Relaxed structures: Ba3Zn2Sb4

In Ba3Zn2Sb4, a fraction x of the Zn atoms was replaced by Cd. Every composition used one cell of 9 atoms with 2 of these sites, and the atoms and the lattice relaxed.

Ba3Zn2Sb4 (C2/m), relaxed in r2SCAN (our DFT code):
{"group": "C2/m", "cell": {"a": 17.913, "b": 4.789, "c": 7.705, "beta": 113.23}, "sites": [["Ba", "2a", 0, 0, 0], ["Ba", "4i", 0.1446, 0, 0.5973], ["Sb", "4i", 0.0088, 0.5, 0.6903], ["Sb", "4i", 0.2061, 0, 0.1666], ["Zn", "4i", 0.1688, 0.5, 0.9598]]}

Ba3Zn2Sb4 (C2/m), relaxed in PBEsol (our DFT code):
{"group": "C2/m", "cell": {"a": 17.543, "b": 4.741, "c": 7.559, "beta": 113.0}, "sites": [["Ba", "2a", 0, 0, 0], ["Ba", "4i", 0.1449, 0, 0.6027], ["Sb", "4i", 0.0054, 0.5, 0.6903], ["Sb", "4i", 0.2063, 0, 0.1664], ["Zn", "4i", 0.166, 0.5, 0.9598]]}

Ba3Zn2Sb4 (C2/m), relaxed in LDA+U (VASP):
{"group": "C2/m", "cell": {"a": 17.387, "b": 4.687, "c": 7.489, "beta": 113.04}, "sites": [["Ba", "2a", 0, 0, 0], ["Ba", "4i", 0.1449, 0, 0.6006], ["Sb", "4i", 0.0065, 0.5, 0.6922], ["Sb", "4i", 0.2063, 0, 0.1657], ["Zn", "4i", 0.1667, 0.5, 0.9602]]}

Ba3Zn2Sb4 (C2/m), relaxed in r2SCAN+D4+SOC (our DFT code):
{"group": "C2/m", "cell": {"a": 17.812, "b": 4.768, "c": 7.666, "beta": 113.08}, "sites": [["Ba", "2a", 0, 0, 0], ["Ba", "4i", 0.1446, 0, 0.5963], ["Sb", "4i", 0.0085, 0.5, 0.6907], ["Sb", "4i", 0.2062, 0, 0.1682], ["Zn", "4i", 0.1686, 0.5, 0.9606]]}

Ba3Zn2Sb4 (C2/m), relaxed in SCAN+rVV10 (VASP):
{"group": "C2/m", "cell": {"a": 17.707, "b": 4.759, "c": 7.647, "beta": 113.11}, "sites": [["Ba", "2a", 0, 0, 0], ["Ba", "4i", 0.1453, 0, 0.5984], ["Sb", "4i", 0.0075, 0.5, 0.6905], ["Sb", "4i", 0.206, 0, 0.1631], ["Zn", "4i", 0.1665, 0.5, 0.9577]]}

Ba3Zn2Sb4 (C2/m), relaxed in HSE12 (our DFT code):
{"group": "C2/m", "cell": {"a": 17.903, "b": 4.763, "c": 7.699, "beta": 113.11}, "sites": [["Ba", "2a", 0, 0, 0], ["Ba", "4i", 0.1441, 0, 0.5945], ["Sb", "4i", 0.009, 0.5, 0.6892], ["Sb", "4i", 0.206, 0, 0.17], ["Zn", "4i", 0.1698, 0.5, 0.9621]]}

Ba3Zn2Sb4 (C2/m), relaxed in HSE06 (VASP):
{"group": "C2/m", "cell": {"a": 17.892, "b": 4.773, "c": 7.697, "beta": 113.1}, "sites": [["Ba", "2a", 0, 0, 0], ["Ba", "4i", 0.1441, 0, 0.5959], ["Sb", "4i", 0.0084, 0.5, 0.6893], ["Sb", "4i", 0.206, 0, 0.17], ["Zn", "4i", 0.1694, 0.5, 0.9619]]}

Ba3Zn2Sb4 (C2/m), relaxed in AM05 (SIESTA):
{"group": "C2/m", "cell": {"a": 17.615, "b": 4.783, "c": 7.598, "beta": 112.88}, "sites": [["Ba", "2a", 0, 0, 0], ["Ba", "4i", 0.145, 0, 0.6068], ["Sb", "4i", 0.0041, 0.5, 0.6906], ["Sb", "4i", 0.2061, 0, 0.1704], ["Zn", "4i", 0.1664, 0.5, 0.9606]]}

Ba3ZnCdSb4 (Cm), relaxed in PBEsol (our DFT code):
{"group": "Cm", "cell": {"a": 17.629, "b": 4.796, "c": 7.584, "beta": 112.36}, "sites": [["Ba", "2a", 0.0011, 0, 0.9987], ["Ba", "2a", 0.1454, 0, 0.5962], ["Ba", "2a", 0.3574, 0.5, 0.3968], ["Cd", "2a", 0.164, 0.5, 0.9669], ["Sb", "2a", 0.2101, 0, 0.1904], ["Sb", "2a", 0.2962, 0.5, 0.8266], ["Sb", "2a", 0.4941, 0, 0.3055], ["Sb", "2a", 0.4994, 0, 0.6814], ["Zn", "2a", 0.3324, 0, 0.0375]]}

Ba3ZnCdSb4 (Cm), relaxed in LDA+U (VASP):
{"group": "Cm", "cell": {"a": 17.452, "b": 4.755, "c": 7.502, "beta": 112.38}, "sites": [["Ba", "2a", 0.1428, 0, 0.6035], ["Ba", "2a", 0.3546, 0.5, 0.4034], ["Ba", "2a", 0.4985, 0.5, 0.0008], ["Cd", "2a", 0.3367, 0, 0.0338], ["Sb", "2a", 0.0013, 0.5, 0.3175], ["Sb", "2a", 0.0059, 0.5, 0.6959], ["Sb", "2a", 0.2037, 0, 0.1722], ["Sb", "2a", 0.2893, 0.5, 0.8102], ["Zn", "2a", 0.1672, 0.5, 0.9628]]}

Ba3ZnCdSb4 (Cm), relaxed in r2SCAN+D4+SOC (our DFT code):
{"group": "Cm", "cell": {"a": 17.907, "b": 4.829, "c": 7.7, "beta": 112.52}, "sites": [["Ba", "2a", 0.001, 0, 0.9985], ["Ba", "2a", 0.145, 0, 0.5909], ["Ba", "2a", 0.3576, 0.5, 0.4033], ["Cd", "2a", 0.1664, 0.5, 0.9675], ["Sb", "2a", 0.0026, 0.5, 0.6813], ["Sb", "2a", 0.21, 0, 0.1906], ["Sb", "2a", 0.2963, 0.5, 0.826], ["Sb", "2a", 0.4912, 0, 0.3052], ["Zn", "2a", 0.33, 0, 0.0367]]}

Ba3ZnCdSb4 (Cm), relaxed in SCAN+rVV10 (VASP):
{"group": "Cm", "cell": {"a": 17.83, "b": 4.821, "c": 7.67, "beta": 112.58}, "sites": [["Ba", "2a", 0.0011, 0, 0.9979], ["Ba", "2a", 0.1454, 0, 0.5935], ["Ba", "2a", 0.3572, 0.5, 0.4007], ["Cd", "2a", 0.1652, 0.5, 0.967], ["Sb", "2a", 0.002, 0.5, 0.6813], ["Sb", "2a", 0.2098, 0, 0.1874], ["Sb", "2a", 0.2964, 0.5, 0.8295], ["Sb", "2a", 0.4916, 0, 0.3044], ["Zn", "2a", 0.3312, 0, 0.0382]]}

Ba3ZnCdSb4 (Cm), relaxed in HSE12 (our DFT code):
{"group": "Cm", "cell": {"a": 17.986, "b": 4.822, "c": 7.736, "beta": 112.6}, "sites": [["Ba", "2a", 0.0009, 0, 0.9986], ["Ba", "2a", 0.1445, 0, 0.5882], ["Ba", "2a", 0.3579, 0.5, 0.4054], ["Cd", "2a", 0.1675, 0.5, 0.9681], ["Sb", "2a", 0.0036, 0.5, 0.6808], ["Sb", "2a", 0.2095, 0, 0.1907], ["Sb", "2a", 0.2965, 0.5, 0.8257], ["Sb", "2a", 0.4908, 0, 0.3071], ["Zn", "2a", 0.3288, 0, 0.0353]]}

Ba3ZnCdSb4 (Cm), relaxed in HSE06 (VASP):
{"group": "Cm", "cell": {"a": 17.98, "b": 4.831, "c": 7.736, "beta": 112.58}, "sites": [["Ba", "2a", 0.0009, 0, 0.9986], ["Ba", "2a", 0.1446, 0, 0.589], ["Ba", "2a", 0.358, 0.5, 0.4043], ["Cd", "2a", 0.1672, 0.5, 0.968], ["Sb", "2a", 0.003, 0.5, 0.6807], ["Sb", "2a", 0.2095, 0, 0.1913], ["Sb", "2a", 0.2965, 0.5, 0.8253], ["Sb", "2a", 0.4913, 0, 0.307], ["Zn", "2a", 0.3291, 0, 0.0357]]}

Ba3ZnCdSb4 (Cm), relaxed in AM05 (SIESTA):
{"group": "Cm", "cell": {"a": 17.715, "b": 4.825, "c": 7.634, "beta": 112.23}, "sites": [["Ba", "2a", 0.1426, 0, 0.6058], ["Ba", "2a", 0.3545, 0.5, 0.4015], ["Ba", "2a", 0.4991, 0.5, 0.0017], ["Cd", "2a", 0.3348, 0, 0.0319], ["Sb", "2a", 0.0009, 0.5, 0.3179], ["Sb", "2a", 0.0052, 0.5, 0.695], ["Sb", "2a", 0.2037, 0, 0.1772], ["Sb", "2a", 0.2905, 0.5, 0.8058], ["Zn", "2a", 0.1688, 0.5, 0.9634]]}

Ba3Cd2Sb4 (C2/m), relaxed in r2SCAN (our DFT code):
{"group": "C2/m", "cell": {"a": 18.085, "b": 4.902, "c": 7.789, "beta": 112.24}, "sites": [["Ba", "2a", 0, 0, 0], ["Ba", "4i", 0.1429, 0, 0.5904], ["Cd", "4i", 0.1683, 0.5, 0.97], ["Sb", "4i", 0.0035, 0.5, 0.6849], ["Sb", "4i", 0.2071, 0, 0.1936]]}

Ba3Cd2Sb4 (C2/m), relaxed in PBEsol (our DFT code):
{"group": "C2/m", "cell": {"a": 17.691, "b": 4.844, "c": 7.63, "beta": 111.93}, "sites": [["Ba", "2a", 0, 0, 0], ["Ba", "4i", 0.1429, 0, 0.5961], ["Cd", "4i", 0.166, 0.5, 0.9701], ["Sb", "4i", 0.0002, 0.5, 0.6854], ["Sb", "4i", 0.2075, 0, 0.1959]]}

Ba3Cd2Sb4 (C2/m), relaxed in LDA+U (VASP):
{"group": "C2/m", "cell": {"a": 17.508, "b": 4.804, "c": 7.544, "beta": 111.94}, "sites": [["Ba", "2a", 0, 0, 0], ["Ba", "4i", 0.1432, 0, 0.5978], ["Cd", "4i", 0.165, 0.5, 0.9694], ["Sb", "4i", 0.0007, 0.5, 0.3141], ["Sb", "4i", 0.2077, 0, 0.1956]]}

Ba3Cd2Sb4 (C2/m), relaxed in r2SCAN+D4+SOC (our DFT code):
{"group": "C2/m", "cell": {"a": 17.977, "b": 4.883, "c": 7.75, "beta": 112.14}, "sites": [["Ba", "2a", 0, 0, 0], ["Ba", "4i", 0.1427, 0, 0.5906], ["Cd", "4i", 0.1681, 0.5, 0.9707], ["Sb", "4i", 0.003, 0.5, 0.6853], ["Sb", "4i", 0.2073, 0, 0.1951]]}

Ba3Cd2Sb4 (C2/m), relaxed in SCAN+rVV10 (VASP):
{"group": "C2/m", "cell": {"a": 17.909, "b": 4.872, "c": 7.711, "beta": 112.17}, "sites": [["Ba", "2a", 0, 0, 0], ["Ba", "4i", 0.1433, 0, 0.5939], ["Cd", "4i", 0.1669, 0.5, 0.9698], ["Sb", "4i", 0.0025, 0.5, 0.6857], ["Sb", "4i", 0.2071, 0, 0.1921]]}

Ba3Cd2Sb4 (C2/m), relaxed in HSE12 (our DFT code):
{"group": "C2/m", "cell": {"a": 18.063, "b": 4.922, "c": 7.773, "beta": 112.76}, "sites": [["Ba", "2a", 0, 0, 0], ["Ba", "4i", 0.1406, 0, 0.5879], ["Cd", "4i", 0.1705, 0.5, 0.9713], ["Sb", "4i", 0.0037, 0.5, 0.6826], ["Sb", "4i", 0.2077, 0, 0.1954]]}

Ba3Cd2Sb4 (C2/m), relaxed in HSE06 (VASP):
{"group": "C2/m", "cell": {"a": 18.045, "b": 4.886, "c": 7.786, "beta": 112.24}, "sites": [["Ba", "2a", 0, 0, 0], ["Ba", "4i", 0.1424, 0, 0.5887], ["Cd", "4i", 0.1688, 0.5, 0.9708], ["Sb", "4i", 0.0034, 0.5, 0.6843], ["Sb", "4i", 0.2069, 0, 0.195]]}

Ba3Cd2Sb4 (C2/m), relaxed in AM05 (SIESTA):
{"group": "C2/m", "cell": {"a": 17.781, "b": 4.872, "c": 7.679, "beta": 111.8}, "sites": [["Ba", "2a", 0, 0, 0], ["Ba", "4i", 0.143, 0, 0.5984], ["Cd", "4i", 0.1672, 0.5, 0.9706], ["Sb", "4i", 0.0003, 0.5, 0.3141], ["Sb", "4i", 0.2071, 0, 0.1984]]}
